Computed properties of Ga4Y3N7 (R3m)

Ga4Y3N7 was modelled from Sc4Al3N7 (R3m; itself made from ScN by substitution) by replacing Sc by Ga, then replacing Al by Y.

Method
The geometry is from HSE06 (420 eV cutoff) under symmetry constraints. Values from r2SCAN and the machine-learned potential PET-OMat-S follow a separate relaxation.

Computing times, on virtual CPUs of a shared Intel Xeon server
Method | k-points | One run
HSE06 | 7×7×7 | 2.6 min on 8 CPUs
r2SCAN | 10×10×10 | 5.5 min on 6 CPUs
r2SCAN (second run) | 10×10×10 | 6.5 min on 1 CPU
HSEsol | 5×5×5 | 2.6 min on 4 CPUs
PET-OMat-S | n/a | under 1 s on 1 CPU
One run is the wall time to compute the 14-atom cell from scratch, at fixed geometry with those k-points, plus any analysis of its bands, orbitals and charges, which differs between methods. Semilocal runs correct the energies, forces and stresses of HSE06 and HSEsol for a coarse k-mesh, and a single run's time leaves them out.

A machine-learned potential finds that this structure, once disturbed, distorts and gains at least 173 meV per atom.

Structure
data_Ga4Y3N7
_symmetry_space_group_name_H-M 'R3m'
_symmetry_Int_Tables_number 160
_cell_length_a 3.221
_cell_length_b 3.221
_cell_length_c 53.855
_cell_angle_alpha 90
_cell_angle_beta 90
_cell_angle_gamma 120
loop_
_atom_site_label
_atom_site_fract_x
_atom_site_fract_y
_atom_site_fract_z
N1 0 0 0.3621
N2 0 0 0.0723
N3 0 0 0.7831
N4 0 0 0.4933
N5 0 0 0.2132
N6 0 0 0.9331
N7 0 0 0.6429
Y1 0 0 0.0025
Y2 0 0 0.8528
Y3 0 0 0.5736
Ga1 0 0 0.7169
Ga2 0 0 0.4277
Ga3 0 0 0.1385
Ga4 0 0 0.288

Y has 6 N at 2.33 to 2.36 Å; Ga has 6 N at 2.19 to 2.21 Å.

Properties
Property | HSE06 | r2SCAN | PET-OMat-S
Band gap (eV) | 1.67 | 1.05 | n/a
Formation energy (eV/atom) | −0.678 | −0.793 | −0.669
Volume per atom (Å³) | 11.52 | 11.62 | 11.91
Harmonic-mean electron mass (m_e) | 0.349 | 0.337 | n/a
Harmonic-mean hole mass (m_e) | 0.59 | 0.56 | n/a

In HSE06 the gap is indirect. PBEsol in a DFT program disagrees on the band gap, giving 0.60 eV.

Stability
At 0 K, PET-OMat-S finds it unstable, with imaginary vibration at the zone centre (down to 227i cm⁻¹).